Relaxed structures: Hf4Ga2S

In Hf4Ga2S, a fraction x of the Ga atoms was replaced by Al. Every composition used one cell of 14 atoms with 4 of these sites, and the atoms and the lattice relaxed.

Hf4Ga2S (P-1), relaxed in r2SCAN (VASP):
{"group": "P-1", "cell": {"a": 3.746, "b": 5.724, "c": 6.775, "alpha": 75.4, "beta": 74.0, "gamma": 70.92}, "sites": [["Ga", "2i", 0.3794, 0.5692, 0.6713], ["Hf", "2i", 0.1049, 0.1738, 0.6171], ["Hf", "2i", 0.3253, 0.2684, 0.0809], ["S", "1a", 0, 0, 0]]}

Hf4Ga2S (P-1), relaxed in PBEsol (GPAW):
{"group": "P-1", "cell": {"a": 3.768, "b": 5.64, "c": 6.789, "alpha": 75.15, "beta": 73.91, "gamma": 70.51}, "sites": [["Ga", "2i", 0.3768, 0.5757, 0.6701], ["Hf", "2i", 0.1045, 0.1725, 0.6187], ["Hf", "2i", 0.3258, 0.2675, 0.0812], ["S", "1a", 0, 0, 0]]}

Hf8AlGa3S2 (P1), relaxed in PBEsol (GPAW):
14
Lattice="-5.3944 1.86 -0.0371 -1.1205 1.8609 -6.4583 0.0005 -7.4386 0.0014" pbc="T T T"
S -1.121 -5.576 -6.455
S -1.128 -1.86 -6.454
Hf -4.98 -1.853 -5.998
Hf -4.98 1.856 -6.007
Ga -3.848 0.005 -4.352
Al -3.857 -3.721 -4.332
Hf -1.592 -5.58 -4.004
Hf -1.614 -1.858 -4.008
Hf -4.893 -1.844 -2.471
Hf -4.904 1.846 -2.478
Ga -2.659 0.001 -2.153
Ga -2.666 -3.721 -2.147
Hf -1.544 -5.58 -0.506
Hf -1.538 -1.858 -0.514

Hf4AlGaS (P-1), relaxed in PBEsol (GPAW):
{"group": "P-1", "cell": {"a": 5.764, "b": 6.84, "c": 7.351, "alpha": 74.4, "beta": 71.43, "gamma": 75.86}, "sites": [["Al", "2i", 0.4222, 0.3336, 0.812], ["Ga", "2i", 0.4266, 0.3297, 0.31], ["Hf", "2i", 0.1627, 0.6217, 0.0562], ["Hf", "2i", 0.1701, 0.6232, 0.5493], ["Hf", "2i", 0.2704, 0.0724, 0.6639], ["Hf", "2i", 0.2717, 0.0696, 0.1651], ["S", "1a", 0, 0, 0], ["S", "1b", 0, 0, 0.5]]}

Hf8Al3GaS2 (P1), relaxed in PBEsol (GPAW) (doubtful: it relaxed to a cell whose proportions differ from the given one's by over 8%):
14
Lattice="-5.52 1.8155 -0.0214 -1.1264 1.8175 -6.5421 -0.0009 -7.2647 0.0018" pbc="T T T"
S -1.128 -1.813 -6.537
S -1.137 1.816 -6.538
Hf -5.075 -1.819 -6.127
Hf -5.069 1.82 -6.133
Al -3.936 -3.634 -4.373
Al -3.929 0.002 -4.385
Hf -1.59 -5.432 -4.075
Hf -1.607 -1.832 -4.08
Hf -5.018 -1.812 -2.464
Hf -5.049 1.813 -2.471
Ga -2.724 -3.638 -2.174
Al -2.708 0.007 -2.191
Hf -1.583 -1.822 -0.461
Hf -1.583 -5.442 -0.445

Hf4Al2S (P-1), relaxed in r2SCAN (VASP):
{"group": "P-1", "cell": {"a": 3.448, "b": 6.063, "c": 6.996, "alpha": 76.49, "beta": 75.76, "gamma": 73.49}, "sites": [["Al", "2i", 0.3824, 0.5669, 0.6684], ["Hf", "2i", 0.1091, 0.1564, 0.6258], ["Hf", "2i", 0.3322, 0.2789, 0.0565], ["S", "1a", 0, 0, 0]]}

Hf4Al2S (P-1), relaxed in PBEsol (GPAW):
{"group": "P-1", "cell": {"a": 3.439, "b": 6.028, "c": 6.983, "alpha": 76.56, "beta": 75.77, "gamma": 73.43}, "sites": [["Al", "2i", 0.381, 0.5703, 0.6678], ["Hf", "2i", 0.1099, 0.1535, 0.627], ["Hf", "2i", 0.333, 0.2787, 0.0547], ["S", "1a", 0, 0, 0]]}
